Crystal record: HfZr2TiN4 (R3m)

The starting structure is that of ZrN (Fm-3m), with 1/4 of the Zr replaced by Hf and 1/4 of the Zr replaced by Ti in one ordered arrangement.

We optimised the atoms and lattice with plane-wave PBE in VASP, keeping the symmetry. For comparison we relaxed it with the machine-learned potential MACE-MPA-0.

Computing times, on virtual CPUs of a shared server
Method | k-points | One run
PBE (VASP) | 14×14×14 | 3.6 min on 4 CPUs
LAK (VASP) | 14×14×14 | 2.2 min on 16 CPUs
MACE-MPA-0 | n/a | under 1 s on 1 CPU
One run is the wall time to compute the 8-atom cell from scratch, at fixed geometry with those k-points, plus any analysis of its bands, orbitals and charges, which differs between methods.

The density of states is a broadened average over interpolated bands, and can be 20% or more from the value at the Fermi level itself. The k-mesh alone can make changes of about 3% in the density of states, so its trend here is hardly resolved.

Formation energy (eV/atom): PBE gives −1.732, MACE-MPA-0 gives −1.749
Bulk modulus (GPa): MACE-MPA-0 gives 259
Density of states within 0.4 eV of E_F (states/eV per atom): PBE gives 0.36

At 0 K, MACE-MPA-0 finds no imaginary vibration in a supercell of 32 atoms.

The crystal is trigonal (R3m). Its primitive cell in POSCAR format:
HfZr2TiN4
1.0
1.5943 2.7615 0
-1.5943 2.7615 0
0 -1.841 10.3727
N Ti Zr Hf
4 1 2 1
Direct
0.9965 0.9965 0.9896
0.248 0.248 0.7439
0.5042 0.5042 0.5127
0.7516 0.7516 0.2547
0.8748 0.8748 0.6243
0.1281 0.1281 0.3843
0.3748 0.3748 0.1243
0.6221 0.6221 0.8662